Monoclinic PtIrGeSi from first principles

This crystal was modelled from PtNiGeSi (Pm; itself made from NiSi by substitution) by replacing Ni by Ir.

How was it computed?
PBEsol: plane-wave DFT (Quantum ESPRESSO), gave the structure
PET-OMat-S: machine-learned potential, relaxed for itself
PBE: plane-wave DFT (VASP), relaxed for itself

Computing times, on virtual CPUs of a shared server
Method | k-points | One run
PBEsol (Quantum ESPRESSO) | 7×10×6 | 4.5 min on 8 CPUs
PBE (VASP) | 7×10×6 | not given
r2SCAN (VASP) | 7×10×6 | not given
PET-OMat-S | n/a | 1.5 s on 1 CPU
One run is the wall time to compute the 8-atom cell from scratch, at fixed geometry with those k-points, plus any analysis of its bands, orbitals and charges, which differs between methods.

The density of states is a broadened average over interpolated bands, and can be 20% or more from the value at the Fermi level itself.

What does the calculation predict?
Method | Formation energy (eV/atom) | Volume per atom (Å³) | Bulk modulus (GPa) | Density of states at E_F (states/eV per atom)
PBEsol | −0.622 | 15.06 | n/a | 0.15
PET-OMat-S | −0.555 | 15.62 | 176 | n/a
PBE | −0.576 | 15.65 | n/a | 0.16

It has no band gap in PBEsol.

What is known of its stability?
At 0 K, PET-OMat-S finds no imaginary vibration in a supercell of 64 atoms.

Where are the atoms?
The crystal is monoclinic (Pm). Its primitive cell in extended XYZ format, in Å:
8
Lattice="5.5035 0 0.0086 0 3.5951 0 0.0087 0 6.0898" pbc="T T T"
Si 1.007 0 2.593
Si 1.727 1.798 5.514
Ir 2.734 0 4.267
Ir 0.052 0 4.879
Ge 4.493 1.798 3.598
Ge 3.74 0 0.468
Pt 2.731 1.798 1.872
Pt 0.061 1.798 1.193